Crystal record: Cs2SrOsO6 (Fm-3m)

This crystal was derived from Rb2SrOsO6 (Fm-3m) by replacing Rb by Cs.

The geometry is from r2SCAN (our DFT code, 500 eV cutoff) under symmetry constraints. Single-point runs followed with the hybrid HSE06 (Quantum ESPRESSO). Values from PBEsol (our DFT code) follow a separate relaxation.

Computing times, on virtual CPUs of a shared AMD EPYC server
Method | k-points | One run
r2SCAN (our DFT code) | 6×6×6 | 21 s on 1 CPU
PBEsol (our DFT code) | 6×6×6 | 25 s on 1 CPU
MN15-L (VASP) | 6×6×6 | not given
r2SCAN+D3(BJ) (our DFT code) | 6×6×6 | 15 s on 1 CPU
DD-r2SCANH (VASP) | 3×3×3 | not given
HSE06 (Quantum ESPRESSO) | 3×3×3 | not given
One run is the wall time to compute the 10-atom cell from scratch, at fixed geometry with those k-points, plus any analysis of its bands, orbitals and charges, which differs between methods. One run of DD-r2SCANH (VASP) leaves out the run for its permittivity.

The HSE06 k-mesh misses a band edge, which was reached by a step of 0.16 eV along the r2SCAN bands. Spin-orbit coupling is left out of the properties listed below, though the crystal holds Os.

data_Cs2SrOsO6
_symmetry_space_group_name_H-M 'Fm-3m'
_symmetry_Int_Tables_number 225
_cell_length_a 8.771
_cell_length_b 8.771
_cell_length_c 8.771
_cell_angle_alpha 90
_cell_angle_beta 90
_cell_angle_gamma 90
loop_
_atom_site_label
_atom_site_fract_x
_atom_site_fract_y
_atom_site_fract_z
O1 0 0 0.2885
Cs1 0.25 0.25 0.25
Sr1 0 0 0
Os1 0 0 0.5

Sr has 6 O at 2.53 Å; Os has 6 O at 1.86 Å.

Property | r2SCAN | HSE06 | PBEsol
Band gap (eV) | 1.42 | 2.28 | 1.17
Formation energy (eV/atom) | −1.846 | n/a | −1.771
Volume per atom (Å³) | 16.87 | n/a | 16.49
Mean static permittivity | 13.8 | n/a | n/a
Bulk modulus (GPa) | n/a | n/a | 77
Harmonic-mean electron mass (m_e) | 0.870 | n/a | 0.768

In r2SCAN the gap is nearly direct; the valence edge is mainly O p; the conduction edge is mainly Os d and O p. In VASP, PBEsol gives a band gap of 1.06 eV (while in our DFT code it gives 1.17 eV). The hybrid DD-r2SCANH in the program VASP disagrees on the band gap, giving 3.01 eV.

At 0 K, r2SCAN finds no imaginary vibration at the zone centre.